HfSe3 (Cmcm)

HfSe3 was built from TiS3 (Cmcm) by replacing S by Se, then replacing Ti by Hf.

How was it computed?
Structure relaxed by r2SCAN+D3(BJ) in the program VASP. Also run on that structure: the hybrid HSE06+D3(BJ) (VASP) and mBEEF (VASP). Relaxed separately: rev-vdW-DF2 (VASP).

Computing times, on virtual CPUs of a shared Intel Xeon server
Method | k-points | One run
r2SCAN+D3(BJ) (VASP) | 10×7×7 | not given
r2SCAN+D3(BJ) (GPAW) | 10×7×7 | 5.9 min on 8 CPUs
rev-vdW-DF2 (VASP) | 10×7×7 | not given
r2SCAN (VASP) | 10×7×7 | not given
mBEEF (VASP) | 10×7×7 | not given
HSE06+D3(BJ) (VASP) | 8×6×6 | not given
MN12-SX (VASP) | 6×4×4 | not given
One run is the wall time to compute the 8-atom cell from scratch, at fixed geometry with those k-points, plus any analysis of its bands, orbitals and charges, which differs between methods. HSE06+D3(BJ) (VASP) takes its exact exchange from every second k-point along each axis.

mBEEF is a meta-GGA that was fitted to molecules, solids and adsorption together. mBEEF typically makes a semiconductor's gap 0.5 eV too narrow. The density of states is a broadened average over interpolated bands, and can be 20% or more from the value at the Fermi level itself.

Where are the atoms?
The crystal is orthorhombic (Cmcm). Its primitive cell in fractional coordinates:
a, b, c = 3.716, 5.39, 9.89 Å; α, β, γ = 74.19°, 90°, 90°
Se 0.75 0.276 0.4479
Se 0.25 0.724 0.5521
Se 0.75 0.87 0.8227
Se 0.25 0.13 0.1773
Se 0.25 0.6926 0.1773
Se 0.75 0.3074 0.8227
Hf 0.75 0.827 0.3461
Hf 0.25 0.173 0.6539

What does the calculation predict?
Property | Method and value
Band gap (eV) | r2SCAN+D3(BJ) gives 0.36, HSE06+D3(BJ) gives 0.84, rev-vdW-DF2 gives 0.00, mBEEF gives 0.50
Formation energy (eV/atom) | r2SCAN+D3(BJ) gives −1.180, rev-vdW-DF2 gives −1.030
Volume per atom (Å³) | r2SCAN+D3(BJ) gives 23.83, rev-vdW-DF2 gives 23.73
Density of states at E_F (states/eV per atom) | rev-vdW-DF2 gives 0.14

In r2SCAN+D3(BJ) the gap is indirect; the valence edge is mainly Se p and Hf d; the conduction edge is mainly Se p. The hybrid MN12-SX in the program VASP disagrees on the band gap, giving 1.10 eV.

What has been measured?
A sample of this composition has been made, with a cell that fits P21/m (Viswan et al., 2026).